Relaxed structures: SnTe

In SnTe, a fraction x of the Sn atoms was replaced by Cd. Every composition used one cell of 8 atoms with 4 of these sites, and the atoms and the lattice relaxed.

SnTe (Fm-3m), relaxed in LAK (VASP):
{"group": "Fm-3m", "cell": {"a": 6.534}, "sites": [["Sn", "4a", 0, 0, 0], ["Te", "4b", 0, 0, 0.5]]}

SnTe (Fm-3m), relaxed in rMS-RPBEl (VASP):
{"group": "Fm-3m", "cell": {"a": 6.357}, "sites": [["Sn", "4a", 0, 0, 0], ["Te", "4b", 0, 0, 0.5]]}

CdSn3Te4 (Pm-3m), relaxed in r2SCAN (VASP):
{"group": "Pm-3m", "cell": {"a": 6.288}, "sites": [["Cd", "1a", 0, 0, 0], ["Sn", "3c", 0, 0.5, 0.5], ["Te", "1b", 0.5, 0.5, 0.5], ["Te", "3d", 0, 0, 0.5]]}

CdSn3Te4 (Pm-3m), relaxed in PBEsol (VASP):
{"group": "Pm-3m", "cell": {"a": 6.209}, "sites": [["Cd", "1a", 0, 0, 0], ["Sn", "3c", 0, 0.5, 0.5], ["Te", "1b", 0.5, 0.5, 0.5], ["Te", "3d", 0, 0, 0.5]]}

CdSn3Te4 (Pm-3m), relaxed in LAK (VASP):
{"group": "Pm-3m", "cell": {"a": 6.442}, "sites": [["Cd", "1a", 0, 0, 0], ["Sn", "3c", 0, 0.5, 0.5], ["Te", "1b", 0.5, 0.5, 0.5], ["Te", "3d", 0, 0, 0.5]]}

CdSnTe2 (P4/mmm), relaxed in rMS-RPBEl (VASP):
{"group": "P4/mmm", "cell": {"a": 4.383, "c": 6.218}, "sites": [["Cd", "1a", 0, 0, 0], ["Sn", "1d", 0.5, 0.5, 0.5], ["Te", "1b", 0, 0, 0.5], ["Te", "1c", 0.5, 0.5, 0]]}

Cd3SnTe4 (Pm-3m), relaxed in r2SCAN (VASP):
{"group": "Pm-3m", "cell": {"a": 6.141}, "sites": [["Cd", "3d", 0, 0, 0.5], ["Sn", "1b", 0.5, 0.5, 0.5], ["Te", "1a", 0, 0, 0], ["Te", "3c", 0, 0.5, 0.5]]}

Cd3SnTe4 (Pm-3m), relaxed in LAK (VASP):
{"group": "Pm-3m", "cell": {"a": 6.285}, "sites": [["Cd", "3d", 0, 0, 0.5], ["Sn", "1b", 0.5, 0.5, 0.5], ["Te", "1a", 0, 0, 0], ["Te", "3c", 0, 0.5, 0.5]]}
